Relaxed structures: BaTiO3

One point defect at a time was put into BaTiO3: O vacancy (next to 2 Ti); Ba vacancy; Li interstitial. The perfect cell has 30 atoms. Its lattice was held, and the atoms relaxed.

A neutral Li interstitial in BaTiO3 (Pm), 30-atom cell, relaxed in PBEsol (VASP):
31
Lattice="-3.9676 3.9676 4.0695 -3.9676 -3.9676 4.0695 3.9676 0 8.139" pbc="T T T"
Ba 0.024 0 0.176
O -1.94 0 2.133
Ti -1.961 -1.997 2.234
Ti -1.961 1.997 2.234
O -1.978 -1.987 4.143
O -1.978 1.987 4.143
Ba -0.037 0 4.259
O -3.961 -1.909 6.237
O -5.87 0 6.204
O 1.983 0 6.23
O -3.961 1.909 6.237
O -0.025 -1.957 6.29
Li -3.962 0 6.265
O -2.06 0 6.257
O -0.025 1.957 6.29
Ti -2.006 -1.973 6.379
Ti -2.006 1.973 6.379
O -2.017 -1.976 8.266
Ba 0 0 8.296
O -2.017 1.976 8.266
Ba -3.998 0 8.655
O 0.018 -2.01 10.283
O -1.978 0 10.308
O 0.018 2.01 10.283
Ti -1.984 -2.02 10.395
O -6.002 0 10.357
Ti -1.984 2.02 10.395
Ba 0.017 0 12.031
O -1.957 -1.985 12.292
O -1.957 1.985 12.292
Ba -3.948 0 12.415
